Relaxed structures: Cu2ZnGeTe4

In Cu2ZnGeTe4, one Cu atom in 8 was replaced by Ga, As or Sn. All runs used one cell of 32 atoms, in which the atoms and the lattice relaxed.

Ga substituting for Cu in Cu2ZnGeTe4 (I-42m), 1 in 8, relaxed in r2SCAN:
{"group": "I-4", "cell": {"a": 8.605, "c": 24.122}, "sites": [["Cu", "2b", 0, 0, 0.5], ["Cu", "2c", 0, 0.5, 0.25], ["Cu", "2d", 0, 0.5, 0.75], ["Cu", "4e", 0, 0, 0.2514], ["Cu", "4f", 0, 0.5, 0.504], ["Ga", "2a", 0, 0, 0], ["Ge", "8g", 0.2438, 0.2523, 0.625], ["Te", "8g", 0.0002, 0.7507, 0.807], ["Te", "8g", 0.001, 0.7485, 0.3084], ["Te", "8g", 0.0076, 0.7525, 0.5589], ["Te", "8g", 0.0105, 0.7415, 0.0604], ["Zn", "8g", 0.2406, 0.7479, 0.6292]]}

Ga substituting for Cu in Cu2ZnGeTe4 (I-42m), 1 in 8, relaxed in PBEsol:
{"group": "I-4", "cell": {"a": 8.551, "c": 23.857}, "sites": [["Cu", "2b", 0, 0, 0.5], ["Cu", "2c", 0, 0.5, 0.25], ["Cu", "2d", 0, 0.5, 0.75], ["Cu", "4e", 0, 0, 0.2515], ["Cu", "4f", 0, 0.5, 0.5039], ["Ga", "2a", 0, 0, 0], ["Ge", "8g", 0.2438, 0.2523, 0.6258], ["Te", "8g", 0.0015, 0.2515, 0.3078], ["Te", "8g", 0.0023, 0.2492, 0.8063], ["Te", "8g", 0.0068, 0.7526, 0.5582], ["Te", "8g", 0.0095, 0.7397, 0.0606], ["Zn", "8g", 0.2409, 0.7478, 0.6286]]}

Ga substituting for Cu in Cu2ZnGeTe4 (I-42m), 1 in 8, relaxed in HSE06:
{"group": "I-4", "cell": {"a": 8.632, "c": 24.242}, "sites": [["Cu", "2b", 0, 0, 0.5], ["Cu", "2c", 0, 0.5, 0.25], ["Cu", "2d", 0, 0.5, 0.75], ["Cu", "4e", 0, 0, 0.2517], ["Cu", "4f", 0, 0.5, 0.5037], ["Ga", "2a", 0, 0, 0], ["Ge", "8g", 0.2438, 0.2527, 0.6256], ["Te", "8g", 0.0009, 0.7508, 0.8079], ["Te", "8g", 0.0017, 0.7481, 0.3096], ["Te", "8g", 0.0032, 0.7521, 0.5595], ["Te", "8g", 0.0063, 0.744, 0.0608], ["Zn", "8g", 0.2398, 0.7476, 0.6285]]}

As substituting for Cu in Cu2ZnGeTe4 (I-42m), 1 in 8, relaxed in r2SCAN:
{"group": "I-4", "cell": {"a": 8.641, "c": 24.164}, "sites": [["As", "2a", 0, 0, 0], ["Cu", "2b", 0, 0, 0.5], ["Cu", "2c", 0, 0.5, 0.25], ["Cu", "2d", 0, 0.5, 0.75], ["Cu", "4e", 0, 0, 0.2488], ["Cu", "4f", 0, 0.5, 0.5057], ["Ge", "8g", 0.2443, 0.2485, 0.6259], ["Te", "8g", 0.0005, 0.7511, 0.3066], ["Te", "8g", 0.001, 0.7492, 0.8078], ["Te", "8g", 0.0062, 0.7537, 0.5594], ["Te", "8g", 0.0103, 0.7272, 0.0635], ["Zn", "8g", 0.2385, 0.7502, 0.6299]]}

As substituting for Cu in Cu2ZnGeTe4 (I-42m), 1 in 8, relaxed in PBEsol:
{"group": "I-4", "cell": {"a": 8.586, "c": 23.867}, "sites": [["As", "2a", 0, 0, 0], ["Cu", "2b", 0, 0, 0.5], ["Cu", "2c", 0, 0.5, 0.25], ["Cu", "2d", 0, 0.5, 0.75], ["Cu", "4e", 0, 0, 0.2491], ["Cu", "4f", 0, 0.5, 0.5068], ["Ge", "8g", 0.2453, 0.2488, 0.6258], ["Te", "8g", 0.0002, 0.2493, 0.3061], ["Te", "8g", 0.0003, 0.2506, 0.8071], ["Te", "8g", 0.0068, 0.7544, 0.5591], ["Te", "8g", 0.0114, 0.7249, 0.0628], ["Zn", "8g", 0.2395, 0.7503, 0.63]]}

As substituting for Cu in Cu2ZnGeTe4 (I-42m), 1 in 8, relaxed in HSE06:
{"group": "I-4", "cell": {"a": 8.647, "c": 24.397}, "sites": [["As", "2a", 0, 0, 0], ["Cu", "2b", 0, 0, 0.5], ["Cu", "2c", 0, 0.5, 0.25], ["Cu", "2d", 0, 0.5, 0.75], ["Cu", "4e", 0, 0, 0.249], ["Cu", "4f", 0, 0.5, 0.5054], ["Ge", "8g", 0.2438, 0.2478, 0.6267], ["Te", "8g", 0, 0.2491, 0.3077], ["Te", "8g", 0.0018, 0.7534, 0.5601], ["Te", "8g", 0.0025, 0.7494, 0.8087], ["Te", "8g", 0.0057, 0.7312, 0.064], ["Zn", "8g", 0.2374, 0.7492, 0.6294]]}

Sn substituting for Cu in Cu2ZnGeTe4 (I-42m), 1 in 8, relaxed in r2SCAN:
{"group": "I-4", "cell": {"a": 8.661, "c": 24.265}, "sites": [["Cu", "2b", 0, 0, 0.5], ["Cu", "2c", 0, 0.5, 0.25], ["Cu", "2d", 0, 0.5, 0.75], ["Cu", "4e", 0, 0, 0.2477], ["Cu", "4f", 0, 0.5, 0.507], ["Ge", "8g", 0.2408, 0.2471, 0.6259], ["Sn", "2a", 0, 0, 0], ["Te", "8g", 0.0019, 0.7487, 0.8081], ["Te", "8g", 0.0028, 0.7527, 0.3054], ["Te", "8g", 0.0102, 0.7544, 0.5595], ["Te", "8g", 0.0107, 0.7177, 0.066], ["Zn", "8g", 0.2377, 0.7524, 0.6315]]}

Sn substituting for Cu in Cu2ZnGeTe4 (I-42m), 1 in 8, relaxed in PBEsol:
{"group": "I-4", "cell": {"a": 8.597, "c": 23.998}, "sites": [["Cu", "2b", 0, 0, 0.5], ["Cu", "2c", 0, 0.5, 0.25], ["Cu", "2d", 0, 0.5, 0.75], ["Cu", "4e", 0, 0, 0.2478], ["Cu", "4f", 0, 0.5, 0.5077], ["Ge", "8g", 0.2409, 0.2473, 0.6249], ["Sn", "2a", 0, 0, 0], ["Te", "8g", 0.0026, 0.7488, 0.8074], ["Te", "8g", 0.0038, 0.7523, 0.3048], ["Te", "8g", 0.0135, 0.7155, 0.0657], ["Te", "8g", 0.0136, 0.755, 0.5591], ["Zn", "8g", 0.2382, 0.7522, 0.6326]]}

Sn substituting for Cu in Cu2ZnGeTe4 (I-42m), 1 in 8, relaxed in HSE06:
{"group": "I-4", "cell": {"a": 8.655, "c": 24.629}, "sites": [["Cu", "2b", 0, 0, 0.5], ["Cu", "2c", 0, 0.5, 0.25], ["Cu", "2d", 0, 0.5, 0.75], ["Cu", "4e", 0, 0, 0.2452], ["Cu", "4f", 0, 0.5, 0.5047], ["Ge", "8g", 0.2409, 0.2437, 0.629], ["Sn", "2a", 0, 0, 0], ["Te", "8g", 0.0008, 0.7558, 0.3049], ["Te", "8g", 0.0011, 0.2467, 0.5604], ["Te", "8g", 0.0017, 0.2819, 0.0707], ["Te", "8g", 0.0032, 0.7468, 0.8097], ["Zn", "8g", 0.2381, 0.7534, 0.6297]]}
